Relaxed structures: AuAg3

In AuAg3, one Au atom in 8 was replaced by Ga or Hg. All runs used one cell of 32 atoms, in which the atoms and the lattice relaxed.

AuAg3 (Pnma), relaxed in r2SCAN:
{"group": "Pnma", "cell": {"a": 4.993, "b": 9.518, "c": 5.839}, "sites": [["Ag", "4c", 0.0866, 0.25, 0.1251], ["Ag", "8d", 0.2478, 0.5005, 0.3749], ["Au", "4c", 0.0898, 0.25, 0.6231]]}

AuAg3 (Pnma), relaxed in PBEsol:
{"group": "Pnma", "cell": {"a": 4.937, "b": 9.399, "c": 5.767}, "sites": [["Ag", "4c", 0.087, 0.25, 0.125], ["Ag", "8d", 0.2482, 0.5002, 0.375], ["Au", "4c", 0.0896, 0.25, 0.6238]]}

AuAg3 (Pnma), relaxed in HSE06:
{"group": "Pnma", "cell": {"a": 5.025, "b": 9.576, "c": 5.87}, "sites": [["Ag", "4c", 0.086, 0.25, 0.1247], ["Ag", "8d", 0.2469, 0.5008, 0.375], ["Au", "4c", 0.0897, 0.25, 0.6243]]}

AuAg3 (Pnma), relaxed in HSE12:
{"group": "Pnma", "cell": {"a": 5.026, "b": 9.578, "c": 5.87}, "sites": [["Ag", "4c", 0.0859, 0.25, 0.1247], ["Ag", "8d", 0.2468, 0.5008, 0.3751], ["Au", "4c", 0.0897, 0.25, 0.6243]]}

Ga substituting for Au in AuAg3 (Pnma), 1 in 8, relaxed in r2SCAN:
32
Lattice="-5.0201 0 -5.8112 5.0054 0 -5.7986 0 -9.5053 0" pbc="T T T"
Ag 0.399 -2.376 -10.866
Au -0.444 -7.129 -9.426
Ag 1.222 -4.733 -9.418
Ag 1.222 -0.02 -9.418
Ag -2.935 -7.129 -7.983
Ag 2.076 -7.129 -7.982
Ag -1.242 -4.741 -7.993
Ag -1.242 -0.012 -7.993
Ga 0.433 -2.376 -7.94
Au -2.021 -2.376 -6.564
Ag -0.427 -7.129 -6.534
Ag -3.75 -4.737 -6.531
Ag 1.244 -4.741 -6.532
Au 2.885 -2.376 -6.547
Ag -3.75 -0.015 -6.531
Ag 1.244 -0.012 -6.532
Ag -1.273 -9.496 -5.076
Ag 3.743 -9.501 -5.086
Au -2.952 -7.129 -5.09
Au 2.067 -7.129 -5.091
Ag -1.273 -4.762 -5.076
Ag 3.743 -4.757 -5.086
Ag 0.408 -2.376 -5.061
Ag 1.243 -9.501 -3.622
Au -0.436 -7.129 -3.62
Ag 1.243 -4.757 -3.622
Ag -2.109 -2.376 -3.642
Ag 2.919 -2.376 -3.635
Ag -1.241 -4.748 -2.18
Au 0.427 -2.376 -2.169
Ag -1.241 -0.005 -2.18
Ag -0.413 -7.129 -0.733

Ga substituting for Au in AuAg3 (Pnma), 1 in 8, relaxed in PBEsol:
32
Lattice="-4.9589 0 -5.7432 4.9491 0 -5.7348 0 -9.3909 0" pbc="T T T"
Ag 0.399 -2.348 -10.74
Au -0.431 -7.043 -9.32
Ag 1.215 -4.676 -9.312
Ag 1.215 -0.02 -9.312
Ag -2.899 -7.043 -7.891
Ag 2.056 -7.043 -7.89
Ag -1.227 -4.682 -7.899
Ga 0.419 -2.348 -7.863
Ag -1.227 -0.014 -7.899
Ag -0.418 -7.043 -6.461
Ag -3.706 -4.685 -6.455
Ag 1.232 -4.683 -6.46
Au -2.016 -2.348 -6.481
Au 2.86 -2.348 -6.472
Ag -3.706 -0.011 -6.455
Ag 1.232 -0.012 -6.46
Ag -1.252 -9.386 -5.019
Ag 3.703 -9.389 -5.028
Au -2.908 -7.043 -5.028
Au 2.05 -7.043 -5.028
Ag -1.252 -4.7 -5.019
Ag 3.703 -4.698 -5.028
Ag 0.404 -2.348 -5.016
Au -0.424 -7.043 -3.582
Ag 1.232 -4.695 -3.582
Ag -2.081 -2.348 -3.593
Ag 2.886 -2.348 -3.593
Ag 1.232 -0.001 -3.582
Ag -1.229 -4.693 -2.155
Ag -1.229 -0.002 -2.155
Au 0.42 -2.348 -2.145
Ag -0.408 -7.043 -0.723

Ga substituting for Au in AuAg3 (Pnma), 1 in 8, relaxed in HSE06:
32
Lattice="-5.052 0 -5.8481 5.0337 0 -5.8323 0 -9.5607 0" pbc="T T T"
Ag 0.395 -2.39 -10.936
Au -0.45 -7.171 -9.49
Ag 1.224 -4.768 -9.476
Ag 1.224 -0.012 -9.476
Ag -2.955 -7.171 -8.035
Ag 2.088 -7.171 -8.032
Ag -1.249 -4.767 -8.042
Ga 0.43 -2.39 -7.981
Ag -1.249 -0.013 -8.042
Ag -0.428 -7.171 -6.574
Ag -3.771 -4.762 -6.572
Ag 1.255 -4.767 -6.569
Au -2.04 -2.39 -6.608
Au 2.903 -2.39 -6.587
Ag -3.771 -0.018 -6.572
Ag 1.255 -0.013 -6.569
Ag 3.76 -9.552 -5.116
Ag -1.285 -9.549 -5.108
Au -2.971 -7.171 -5.117
Au 2.077 -7.171 -5.115
Ag -1.285 -4.792 -5.108
Ag 3.76 -4.789 -5.116
Ag 0.405 -2.39 -5.094
Au -0.44 -7.171 -3.65
Ag -2.125 -2.39 -3.66
Ag 2.929 -2.39 -3.654
Ag 1.245 -9.555 -3.643
Ag 1.245 -4.786 -3.643
Ag -1.245 -4.772 -2.194
Au 0.429 -2.39 -2.177
Ag -1.245 -0.008 -2.194
Ag -0.414 -7.171 -0.738

Ga substituting for Au in AuAg3 (Pnma), 1 in 8, relaxed in HSE12:
32
Lattice="-5.054 0 -5.8498 5.0331 0 -5.8318 0 -9.5601 0" pbc="T T T"
Ag 0.393 -2.39 -10.938
Au -0.452 -7.17 -9.492
Ag 1.222 -4.768 -9.476
Ag 1.222 -0.012 -9.476
Ag -2.956 -7.17 -8.037
Ag 2.087 -7.17 -8.033
Ag -1.25 -4.767 -8.043
Ga 0.426 -2.39 -7.981
Ag -1.25 -0.014 -8.043
Ag -0.429 -7.17 -6.575
Ag -3.772 -4.762 -6.573
Ag 1.254 -4.767 -6.569
Au -2.041 -2.39 -6.609
Au 2.9 -2.39 -6.588
Ag -3.772 -0.018 -6.573
Ag 1.254 -0.013 -6.569
Ag 3.759 -9.551 -5.116
Ag -1.286 -9.549 -5.109
Au -2.972 -7.17 -5.117
Au 2.077 -7.17 -5.116
Ag -1.286 -4.792 -5.109
Ag 3.759 -4.789 -5.116
Ag 0.403 -2.39 -5.094
Au -0.44 -7.17 -3.652
Ag -2.128 -2.39 -3.66
Ag 2.93 -2.39 -3.654
Ag 1.244 -9.554 -3.643
Ag 1.244 -4.786 -3.643
Ag -1.244 -4.772 -2.194
Au 0.428 -2.39 -2.177
Ag -1.244 -0.008 -2.194
Ag -0.413 -7.17 -0.739

Hg substituting for Au in AuAg3 (Pnma), 1 in 8, relaxed in r2SCAN:
32
Lattice="-5.0084 0 -5.8418 5.0064 0 -5.8401 0 -9.551 0" pbc="T T T"
Ag 0.433 -2.388 -10.96
Ag 1.249 -9.522 -9.502
Au -0.446 -7.163 -9.483
Ag 1.249 -4.805 -9.502
Ag -1.255 -9.533 -8.032
Ag -2.948 -7.163 -8.032
Ag 2.074 -7.163 -8.029
Ag -1.255 -4.793 -8.032
Hg 0.449 -2.388 -8.045
Ag 1.271 -9.534 -6.558
Ag -0.427 -7.163 -6.572
Ag -3.751 -4.774 -6.574
Ag 1.271 -4.793 -6.558
Au -2.077 -2.388 -6.561
Ag -3.751 -0.002 -6.574
Au 2.965 -2.388 -6.546
Ag -1.259 -9.545 -5.117
Ag 3.749 -9.544 -5.104
Au -2.945 -7.163 -5.135
Au 2.062 -7.163 -5.108
Ag -1.259 -4.782 -5.117
Ag 3.749 -4.782 -5.104
Ag 0.431 -2.388 -5.1
Ag -2.05 -2.388 -3.667
Ag 2.905 -2.388 -3.656
Ag 1.235 -9.543 -3.647
Au -0.451 -7.163 -3.642
Ag 1.235 -4.784 -3.647
Ag -1.244 -4.77 -2.191
Au 0.438 -2.388 -2.196
Ag -1.244 -0.005 -2.191
Ag -0.434 -7.163 -0.732

Hg substituting for Au in AuAg3 (Pnma), 1 in 8, relaxed in PBEsol:
32
Lattice="-4.9319 0 -5.7752 4.9343 0 -5.7773 0 -9.4482 0" pbc="T T T"
Ag 0.436 -2.362 -10.839
Ag 1.236 -9.425 -9.396
Au -0.44 -7.086 -9.379
Ag 1.236 -4.747 -9.396
Hg 0.446 -2.362 -7.955
Ag -1.234 -9.432 -7.942
Ag -2.906 -7.086 -7.939
Ag 2.04 -7.086 -7.939
Ag -1.234 -4.74 -7.942
Ag 1.252 -9.432 -6.487
Ag -0.426 -7.086 -6.499
Ag -3.695 -4.725 -6.499
Ag 1.252 -4.74 -6.487
Au -2.041 -2.362 -6.491
Au 2.925 -2.362 -6.481
Ag -3.695 0.001 -6.499
Ag -1.236 -9.444 -5.059
Au -2.902 -7.086 -5.068
Ag -1.236 -4.728 -5.059
Ag 3.697 -9.444 -5.049
Au 2.029 -7.086 -5.049
Ag 3.697 -4.729 -5.049
Ag 0.432 -2.362 -5.046
Ag 1.222 -9.444 -3.607
Au -0.445 -7.086 -3.603
Ag 1.222 -4.729 -3.607
Ag -2.016 -2.362 -3.625
Ag 2.874 -2.362 -3.619
Ag -1.227 -4.722 -2.166
Au 0.438 -2.362 -2.172
Ag -1.227 -0.002 -2.166
Ag -0.433 -7.086 -0.722

Hg substituting for Au in AuAg3 (Pnma), 1 in 8, relaxed in HSE06:
32
Lattice="-5.0451 0 -5.8775 5.0342 0 -5.8681 0 -9.6101 0" pbc="T T T"
Ag 0.424 -2.403 -11.019
Ag 1.245 -9.578 -9.551
Ag 1.245 -4.837 -9.551
Au -0.456 -7.208 -9.545
Ag -1.265 -9.595 -8.078
Ag -2.97 -7.208 -8.083
Ag 2.084 -7.208 -8.077
Ag -1.265 -4.82 -8.078
Hg 0.444 -2.403 -8.077
Ag 1.278 -9.596 -6.591
Ag -0.433 -7.208 -6.609
Ag -3.775 -4.8 -6.612
Ag 1.278 -4.819 -6.591
Au -2.093 -2.403 -6.602
Au 2.978 -2.403 -6.585
Ag -3.775 -0.005 -6.612
Au -2.97 -7.208 -5.16
Ag -1.276 -9.6 -5.146
Ag 3.765 -9.6 -5.131
Au 2.07 -7.208 -5.132
Ag -1.276 -4.815 -5.146
Ag 3.765 -4.815 -5.131
Ag 0.427 -2.403 -5.124
Ag 1.237 -9.599 -3.665
Au -0.456 -7.208 -3.673
Ag 1.237 -4.816 -3.665
Ag -2.07 -2.403 -3.683
Ag 2.919 -2.403 -3.67
Ag -1.248 -4.797 -2.204
Au 0.44 -2.403 -2.197
Ag -1.248 -0.008 -2.204
Ag -0.435 -7.208 -0.738

Hg substituting for Au in AuAg3 (Pnma), 1 in 8, relaxed in HSE12:
32
Lattice="-5.0516 0 -5.8757 5.0391 0 -5.865 0 -9.6077 0" pbc="T T T"
Ag 0.421 -2.402 -11.015
Ag 1.244 -9.576 -9.547
Au -0.456 -7.206 -9.542
Ag 1.244 -4.835 -9.547
Ag -1.267 -9.593 -8.075
Ag -2.972 -7.206 -8.08
Ag 2.088 -7.206 -8.074
Ag -1.267 -4.819 -8.075
Hg 0.442 -2.402 -8.072
Ag 1.279 -9.594 -6.589
Ag -0.432 -7.206 -6.606
Ag -3.78 -4.798 -6.609
Ag 1.279 -4.818 -6.589
Au -2.098 -2.402 -6.6
Au 2.978 -2.402 -6.582
Ag -3.78 -0.006 -6.609
Au -2.972 -7.206 -5.158
Ag -1.278 -9.597 -5.144
Ag 3.768 -9.597 -5.129
Au 2.074 -7.206 -5.13
Ag -1.278 -4.814 -5.144
Ag 3.768 -4.814 -5.129
Ag 0.425 -2.402 -5.121
Ag 1.238 -9.596 -3.663
Au -0.455 -7.206 -3.672
Ag 1.238 -4.815 -3.663
Ag -2.075 -2.402 -3.681
Ag 2.92 -2.402 -3.667
Ag -1.249 -4.796 -2.204
Au 0.439 -2.402 -2.195
Ag -1.249 -0.008 -2.204
Ag -0.433 -7.206 -0.738
